Pd2PtNiS8 (C2/m)

Pd2PtNiS8 was derived from Pt3NiSe8 (C2/m) by replacing Se by S, then replacing 66.7% of the Pt by Pd in an ordered pattern.

The geometry is from HSE06+D3 (VASP, 450 eV cutoff) under symmetry constraints. Single-point runs followed with N12 (VASP). Values from r2SCAN+D3(BJ) (VASP) and rev-vdW-DF2 (VASP) follow a separate relaxation.

Computing times, on virtual CPUs of a shared AMD EPYC server
Method | k-points | One run
HSE06+D3 (VASP) | 3×3×3 | not given
rev-vdW-DF2 (VASP) | 6×6×6 | not given
r2SCAN+D3(BJ) (VASP) | 6×6×6 | not given
N12 (VASP) | 6×6×6 | not given
PBEsol+DMFT (w2dynamics) | 6×6×6 | 16 min on 8 CPUs
One run is the wall time to compute the 12-atom cell from scratch, at fixed geometry with those k-points, plus any analysis of its bands, orbitals and charges, which differs between methods. Semilocal runs correct the energies, forces and stresses of HSE06+D3 (VASP) for a coarse k-mesh, and a single run's time leaves them out. DMFT's k-points and times are for primitive cells, which can have fewer atoms, and one run covers its bands and all the iterations of its loop.

The properties listed below are for a state with no moment on Ni. Spin-orbit coupling is left out of the properties listed below, though the crystal holds Pt. The formation energy's elemental references include the S8 molecule. HSE06+D3 (VASP): In tests on layered crystals, this functional mostly had a layer's own lattice within 1%, but put the layers 2 to 3% too far apart. N12 is a nonseparable gradient functional of the Minnesota family, fitted to molecules and solids. N12 typically makes a semiconductor's gap 0.9 eV too narrow. The HSE06+D3 k-mesh is coarse, which can put its gap about 0.05 eV off. The density of states is a broadened average over interpolated bands, and can be 20% or more from the value at the Fermi level itself.

data_Pd2PtNiS8
_symmetry_space_group_name_H-M 'C2/m'
_symmetry_Int_Tables_number 12
_cell_length_a 11.806
_cell_length_b 6.881
_cell_length_c 6.818
_cell_angle_alpha 90
_cell_angle_beta 124.53
_cell_angle_gamma 90
loop_
_atom_site_label
_atom_site_fract_x
_atom_site_fract_y
_atom_site_fract_z
Ni1 0 0 0
S1 0.0079 0.2398 0.2332
S2 0.7417 0 0.2567
S3 0.2311 0 0.2452
Pd1 0.25 0.25 0.5
Pt1 0 0.5 0

Property | HSE06+D3 | r2SCAN+D3(BJ) | rev-vdW-DF2 | N12
Band gap (eV) | 0.72 | 0.14 | 0.00 | 0.18
Formation energy (eV/atom) | n/a | −0.361 | −0.351 | n/a
Volume per atom (Å³) | 19.01 | 18.87 | 18.95 | n/a
Density of states within 0.4 eV of E_F (states/eV per atom) | n/a | n/a | 0.22 | n/a

Dynamical mean-field theory (PBEsol+DMFT in w2dynamics; U = 8.5 eV and J = 0.93 eV on Ni d; U = 5.1 eV and J = 0.7 eV on Pd d; a static U of 3 eV on S p) describes the paramagnet at 600 K. Such results depend on U and J, and some true Mott insulators stay metals. The paramagnet is a semimetal, or has a gap too narrow to survive at this temperature. It has no large unscreened d moment.